Computed properties of La3Si7 (Cmmm)

La3Si7 was modelled from La3Ge7 (Cmmm; itself made from La3Sn7 by substitution) by replacing Ge by Si.

We optimised the atoms and lattice with plane-wave PBEsol, keeping the symmetry. For comparison we relaxed it with the machine-learned potential PET-MAD-S 1.6.

Computing times, on virtual CPUs of a shared Intel Xeon (Granite Rapids) server
Method | k-points | One run
PBEsol | 7×7×7 | 91 s on 1 CPU
PET-MAD-S 1.6 | n/a | under 1 s on 1 CPU
One run is the wall time to compute the 10-atom cell from scratch, at fixed geometry with those k-points, plus any analysis of its bands, orbitals and charges, which differs between methods.

A machine-learned potential finds that this structure, once disturbed, distorts and gains at least 133 meV per atom. The density of states is a broadened average over interpolated bands, and can be 20% or more from the value at the Fermi level itself.

Method | Formation energy (eV/atom) | Volume per atom (Å³) | Density of states at E_F (states/eV per atom)
PBEsol | −0.377 | 21.13 | 0.51
PET-MAD-S 1.6 | −0.358 | 22.04 | n/a

It has no band gap in PBEsol, and the states at the Fermi level are mainly Si p and La d.

At 0 K, PET-MAD-S 1.6 finds it unstable, with imaginary vibration at the zone centre (down to 196i cm⁻¹).

Orthorhombic, Cmmm (No. 65), with a = 4.020 Å, b = 25.357 Å, c = 4.145 Å
Si 4j (0, 0.2764, 1/2), 4i (0, 0.4131, 0), 4j (0, 0.0868, 1/2), 2c (0, 1/2, 1/2)
La 4i (0, 0.1766, 0), 2a (0, 0, 0)